Relaxed structures: Ca4Ga2Al

One point defect at a time was put into Ca4Ga2Al: Ca vacancy (11-fold site); Ca vacancy (7-fold site); Ga interstitial. The perfect cell has 28 atoms. Its lattice was held, and the atoms relaxed.

A neutral Ca vacancy (11-fold site) in Ca4Ga2Al (R-3m), 28-atom cell, relaxed in r2SCAN (VASP):
{"group": "R3m", "cell": {"a": 10.322, "c": 25.35}, "sites": [["Al", "3a", 0, 0, 0.0855], ["Al", "9b", 0.0016, 0.5008, 0.9911], ["Ca", "3a", 0, 0, 0.3813], ["Ca", "3a", 0, 0, 0.6084], ["Ca", "3a", 0, 0, 0.8689], ["Ca", "9b", 0.0022, 0.5011, 0.1235], ["Ca", "9b", 0.007, 0.5035, 0.3748], ["Ca", "9b", 0.0256, 0.5128, 0.6249], ["Ca", "9b", 0.0422, 0.5211, 0.8653], ["Ga", "3a", 0, 0, 0.2653], ["Ga", "3a", 0, 0, 0.7445], ["Ga", "9b", 0.0031, 0.5016, 0.2478], ["Ga", "9b", 0.0143, 0.5072, 0.7457]]}

A neutral Ca vacancy (11-fold site) in Ca4Ga2Al (R-3m), 28-atom cell, relaxed in PBEsol (VASP):
{"group": "R3m", "cell": {"a": 10.203, "c": 25.06}, "sites": [["Al", "3a", 0, 0, 0.0856], ["Al", "9b", 0.0007, 0.5003, 0.9918], ["Ca", "3a", 0, 0, 0.3823], ["Ca", "3a", 0, 0, 0.6079], ["Ca", "3a", 0, 0, 0.8679], ["Ca", "9b", 0.0031, 0.5016, 0.1242], ["Ca", "9b", 0.0056, 0.5028, 0.3754], ["Ca", "9b", 0.0253, 0.5126, 0.6242], ["Ca", "9b", 0.046, 0.523, 0.8648], ["Ga", "3a", 0, 0, 0.2665], ["Ga", "3a", 0, 0, 0.7418], ["Ga", "9b", 0.0043, 0.5022, 0.2485], ["Ga", "9b", 0.0111, 0.5055, 0.7449]]}

A neutral Ca vacancy (7-fold site) in Ca4Ga2Al (R-3m), 28-atom cell, relaxed in r2SCAN (VASP):
{"group": "R3m", "cell": {"a": 10.322, "c": 25.35}, "sites": [["Al", "3a", 0, 0, 0.4958], ["Al", "9b", 0.0925, 0.185, 0.8521], ["Ca", "3a", 0, 0, 0.1249], ["Ca", "3a", 0, 0, 0.3691], ["Ca", "3a", 0, 0, 0.6182], ["Ca", "9b", 0.0125, 0.5063, 0.8696], ["Ca", "9b", 0.0125, 0.5063, 0.1161], ["Ca", "9b", 0.1688, 0.3375, 0.7124], ["Ca", "9b", 0.1705, 0.341, 0.9611], ["Ga", "3a", 0, 0, 0.2487], ["Ga", "3a", 0, 0, 0.7661], ["Ga", "9b", 0.1677, 0.3354, 0.0812], ["Ga", "9b", 0.1791, 0.3582, 0.5739]]}

A neutral Ca vacancy (7-fold site) in Ca4Ga2Al (R-3m), 28-atom cell, relaxed in PBEsol (VASP):
{"group": "R3m", "cell": {"a": 10.203, "c": 25.06}, "sites": [["Al", "3a", 0, 0, 0.4968], ["Al", "9b", 0.0979, 0.1958, 0.8496], ["Ca", "3a", 0, 0, 0.1252], ["Ca", "3a", 0, 0, 0.3692], ["Ca", "3a", 0, 0, 0.6205], ["Ca", "9b", 0.0113, 0.5057, 0.8712], ["Ca", "9b", 0.0123, 0.5061, 0.1156], ["Ca", "9b", 0.1682, 0.3364, 0.9615], ["Ca", "9b", 0.1684, 0.3367, 0.7119], ["Ga", "3a", 0, 0, 0.2491], ["Ga", "3a", 0, 0, 0.7645], ["Ga", "9b", 0.1678, 0.3356, 0.0823], ["Ga", "9b", 0.1778, 0.3557, 0.5735]]}

A neutral Ga interstitial in Ca4Ga2Al (R-3m), 28-atom cell, relaxed in r2SCAN (VASP):
{"group": "R-3m", "cell": {"a": 10.322, "c": 25.35}, "sites": [["Al", "3b", 0, 0, 0.5], ["Al", "9d", 0, 0.5, 0.5], ["Ca", "6c", 0, 0, 0.1234], ["Ca", "6c", 0, 0, 0.3733], ["Ca", "18h", 0.0003, 0.5001, 0.6267], ["Ca", "18h", 0.0006, 0.5003, 0.8779], ["Ga", "3a", 0, 0, 0], ["Ga", "6c", 0, 0, 0.2464], ["Ga", "18h", 0.0006, 0.5003, 0.7534]]}

A neutral Ga interstitial in Ca4Ga2Al (R-3m), 28-atom cell, relaxed in PBEsol (VASP):
{"group": "R-3m", "cell": {"a": 10.203, "c": 25.06}, "sites": [["Al", "3b", 0, 0, 0.5], ["Al", "9d", 0, 0.5, 0.5], ["Ca", "6c", 0, 0, 0.1233], ["Ca", "6c", 0, 0, 0.3731], ["Ca", "18h", 0.0001, 0.5001, 0.8785], ["Ca", "18h", 0.0007, 0.5003, 0.3729], ["Ga", "3a", 0, 0, 0], ["Ga", "6c", 0, 0, 0.2455], ["Ga", "18h", 0.0024, 0.5012, 0.7541]]}
